Mn5CoIn6 (Immm)

This crystal was modelled from CoSn (P6/mmm) by replacing 83.3% of the Co by Mn in an ordered pattern, then replacing Sn by In.

PBEsol: plane-wave DFT (our DFT code), gave the structure
HSE06: hybrid DFT (our DFT code), relaxed for itself
SevenNet-0: machine-learned potential, relaxed for itself

Computing times, on virtual CPUs of a shared AMD EPYC server
Method | k-points | One run
PBEsol (our DFT code) | 7×7×7 | 1.7 min on 2 CPUs
r2SCAN (VASP) | 7×7×7 | not given
HSE12s (our DFT code) | 7×7×7 | 2.9 min on 16 CPUs
HSE06 (our DFT code) | 7×7×7 | 2.6 min on 16 CPUs
SevenNet-0 | n/a | under 1 s on 1 CPU
PBEsol+DMFT (w2dynamics) | 8×8×8 | not given
One run is the wall time to compute the 12-atom cell from scratch, at fixed geometry with those k-points, plus any analysis of its bands, orbitals and charges, which differs between methods. DMFT's k-points and times are for primitive cells, which can have fewer atoms, and one run covers its bands and all the iterations of its loop.

The formation energy's elemental references include antiferromagnetic fcc Mn. HSE06 tends to make a metal's bands too wide and its moments too large, so a GGA is often nearer to measurement. The density of states is a broadened average over interpolated bands, and can be 20% or more from the value at the Fermi level itself. Bulk Mn5CoIn6 was computed with parallel spins. At its relaxed geometry under PBEsol, the lower of two antiparallel starts ends about 20 meV per magnetic atom higher, and no other order was tried.

data_Mn5CoIn6
_symmetry_space_group_name_H-M 'Immm'
_symmetry_Int_Tables_number 71
_cell_length_a 5.318
_cell_length_b 9.035
_cell_length_c 9.226
_cell_angle_alpha 90
_cell_angle_beta 90
_cell_angle_gamma 90
loop_
_atom_site_label
_atom_site_fract_x
_atom_site_fract_y
_atom_site_fract_z
Mn1 0.2515 0 0.2486
Co1 0.5 0 0
Mn2 0 0 0.5
In1 0 0 0
In2 0 0.5 0
In3 0 0.2509 0.3374

Property | PBEsol | HSE06 | SevenNet-0
Formation energy (eV/atom) | 0.205 | n/a | 0.128
Spin moment per atom (μB) | 1.23 | 1.80 | n/a
Volume per atom (Å³) | 18.47 | n/a | 19.46
Bulk modulus (GPa) | n/a | n/a | 61
Density of states within 0.4 eV of E_F (states/eV per atom) | 0.95 | 0.37 | n/a
Highest phonon at Γ (cm⁻¹) | 262 | n/a | 234

It has no band gap in PBEsol, and the states at the Fermi level are mainly Mn d. It has none in HSE12s or HSE06 either. Dynamical mean-field theory (PBEsol+DMFT in w2dynamics; U = 7.3 eV and J = 0.88 eV on Co d; U = 6 eV and J = 0.76 eV on Mn d) describes the paramagnet at 600 K. Such results depend on U and J. The paramagnet is a bad metal, in which d electrons of Mn scatter too strongly to form quasiparticles, so it has no mass enhancement. It has unscreened d moments of up to 3.1 μB.

At 0 K, PBEsol finds no imaginary vibration at the zone centre, though SevenNet-0 finds a vibration that is very soft or unstable. In PBEsol it is unstable against its elements.